Relaxed structures: Ru4Ir5

In Ru4Ir5, every Ir atom was replaced by Co, Ni, Pd or Au. Each began in the structure of Ru4Ir5, and the atoms and the lattice relaxed within its symmetry.

Ru4Ir5 (I4/mmm), relaxed in PBEsol (our DFT code):
{"group": "I4/mmm", "cell": {"a": 8.065, "c": 3.797}, "sites": [["Ir", "2a", 0, 0, 0], ["Ir", "8h", 0.168, 0.168, 0.5], ["Ru", "8i", 0, 0.3371, 0]]}

Ru4Ir5 (I4/mmm), relaxed in GAM (VASP):
{"group": "I4/mmm", "cell": {"a": 8.122, "c": 3.825}, "sites": [["Ir", "2a", 0, 0, 0], ["Ir", "8h", 0.1679, 0.1679, 0.5], ["Ru", "8i", 0, 0.3366, 0]]}

Ru4Ir5 (I4/mmm), relaxed in r2SCAN+rVV10 (our DFT code):
{"group": "I4/mmm", "cell": {"a": 8.075, "c": 3.802}, "sites": [["Ir", "2a", 0, 0, 0], ["Ir", "8h", 0.168, 0.168, 0.5], ["Ru", "8i", 0, 0.3372, 0]]}

Ru4Ir5 (I4/mmm), relaxed in HSE06 (our DFT code):
{"group": "I4/mmm", "cell": {"a": 8.046, "c": 3.791}, "sites": [["Ir", "2a", 0, 0, 0], ["Ir", "8h", 0.1683, 0.1683, 0.5], ["Ru", "8i", 0, 0.3374, 0]]}

Ru4Co5 (I4/mmm), spin-polarized, relaxed in GAM (VASP):
{"group": "I4/mmm", "cell": {"a": 7.766, "c": 3.741}, "sites": [["Co", "2a", 0, 0, 0], ["Co", "8h", 0.163, 0.163, 0.5], ["Ru", "8i", 0, 0.3285, 0]]}

Ru4Co5 (I4/mmm), spin-polarized, relaxed in r2SCAN+rVV10 (our DFT code):
{"group": "I4/mmm", "cell": {"a": 7.708, "c": 3.707}, "sites": [["Co", "2a", 0, 0, 0], ["Co", "8h", 0.1634, 0.1634, 0.5], ["Ru", "8i", 0, 0.3287, 0]]}

Ru4Co5 (I4/mmm), spin-polarized, relaxed in HSE06 (our DFT code):
{"group": "I4/mmm", "cell": {"a": 7.787, "c": 3.752}, "sites": [["Co", "2a", 0, 0, 0], ["Co", "8h", 0.1652, 0.1652, 0.5], ["Ru", "8i", 0, 0.3349, 0]]}

Ru4Ni5 (I4/mmm), relaxed in GAM (VASP):
{"group": "I4/mmm", "cell": {"a": 7.726, "c": 3.691}, "sites": [["Ni", "2a", 0, 0, 0], ["Ni", "8h", 0.1663, 0.1663, 0.5], ["Ru", "8i", 0, 0.3318, 0]]}

Ru4Pd5 (I4/mmm), relaxed in PBEsol (our DFT code):
{"group": "I4/mmm", "cell": {"a": 8.158, "c": 3.796}, "sites": [["Pd", "2a", 0, 0, 0], ["Pd", "8h", 0.1688, 0.1688, 0.5], ["Ru", "8i", 0, 0.3461, 0]]}

Ru4Pd5 (I4/mmm), relaxed in GAM (VASP):
{"group": "I4/mmm", "cell": {"a": 8.341, "c": 3.854}, "sites": [["Pd", "2a", 0, 0, 0], ["Pd", "8h", 0.1687, 0.1687, 0.5], ["Ru", "8i", 0, 0.3467, 0]]}

Ru4Pd5 (I4/mmm), relaxed in r2SCAN+rVV10 (our DFT code):
{"group": "I4/mmm", "cell": {"a": 8.186, "c": 3.801}, "sites": [["Pd", "2a", 0, 0, 0], ["Pd", "8h", 0.1687, 0.1687, 0.5], ["Ru", "8i", 0, 0.3467, 0]]}

Ru4Pd5 (I4/mmm), relaxed in HSE06 (our DFT code):
{"group": "I4/mmm", "cell": {"a": 8.201, "c": 3.785}, "sites": [["Pd", "2a", 0, 0, 0], ["Pd", "8h", 0.169, 0.169, 0.5], ["Ru", "8i", 0, 0.3485, 0]]}

Ru4Au5 (I4/mmm), relaxed in GAM (VASP):
{"group": "I4/mmm", "cell": {"a": 8.681, "c": 3.923}, "sites": [["Au", "2a", 0, 0, 0], ["Au", "8h", 0.1694, 0.1694, 0.5], ["Ru", "8i", 0, 0.353, 0]]}

Ru4Au5 (I4/mmm), relaxed in r2SCAN+rVV10 (our DFT code):
{"group": "I4/mmm", "cell": {"a": 8.515, "c": 3.868}, "sites": [["Au", "2a", 0, 0, 0], ["Au", "8h", 0.1695, 0.1695, 0.5], ["Ru", "8i", 0, 0.3535, 0]]}

Ru4Au5 (I4/mmm), relaxed in HSE06 (our DFT code):
{"group": "I4/mmm", "cell": {"a": 8.595, "c": 3.823}, "sites": [["Au", "2a", 0, 0, 0], ["Au", "8h", 0.1695, 0.1695, 0.5], ["Ru", "8i", 0, 0.3562, 0]]}

Ru4Ni5 (I4/mmm), held on the lattice of Ru4Ir5, spin-polarized, relaxed in r2SCAN (our DFT code):
{"group": "I4/mmm", "cell": {"a": 8.097, "c": 3.813}, "sites": [["Ni", "2a", 0, 0, 0], ["Ni", "8h", 0.1688, 0.1688, 0.5], ["Ru", "8i", 0, 0.338, 0]]}

Ru4Ni5 (I4/mmm), held on the lattice of Ru4Ir5, spin-polarized, relaxed in PBEsol (our DFT code):
{"group": "I4/mmm", "cell": {"a": 8.065, "c": 3.797}, "sites": [["Ni", "2a", 0, 0, 0], ["Ni", "8h", 0.1708, 0.1708, 0.5], ["Ru", "8i", 0, 0.3377, 0]]}

Ru4Ni5 (I4/mmm), held on the lattice of Ru4Ir5, spin-polarized, relaxed in GAM (VASP):
{"group": "I4/mmm", "cell": {"a": 8.122, "c": 3.825}, "sites": [["Ni", "2a", 0, 0, 0], ["Ni", "8h", 0.1671, 0.1671, 0.5], ["Ru", "8i", 0, 0.3348, 0]]}

Ru4Ni5 (I4/mmm), held on the lattice of Ru4Ir5, spin-polarized, relaxed in r2SCAN+rVV10 (our DFT code):
{"group": "I4/mmm", "cell": {"a": 8.075, "c": 3.802}, "sites": [["Ni", "2a", 0, 0, 0], ["Ni", "8h", 0.169, 0.169, 0.5], ["Ru", "8i", 0, 0.3377, 0]]}

Ru4Ni5 (I4/mmm), held on the lattice of Ru4Ir5, spin-polarized, relaxed in HSE06 (our DFT code) (doubtful):
{"group": "I4/mmm", "cell": {"a": 8.047, "c": 3.791}, "sites": [["Ni", "2a", 0, 0, 0], ["Ni", "8h", 0.1634, 0.1634, 0.5], ["Ru", "8i", 0, 0.3204, 0]]}
